Relaxed structures: TaNbCN

In TaNbCN, every Nb atom was replaced by V, Zr, Mo or W. Each began in the structure of TaNbCN, and the atoms and the lattice relaxed within its symmetry.

TaVCN (R3m), held on the lattice of TaNbCN, relaxed in PBEsol (Quantum ESPRESSO):
{"group": "R3m", "cell": {"a": 3.123, "c": 15.364}, "sites": [["C", "3a", 0, 0, 0.4954], ["N", "3a", 0, 0, 0.9974], ["Ta", "3a", 0, 0, 0.2457], ["V", "3a", 0, 0, 0.7615]]}
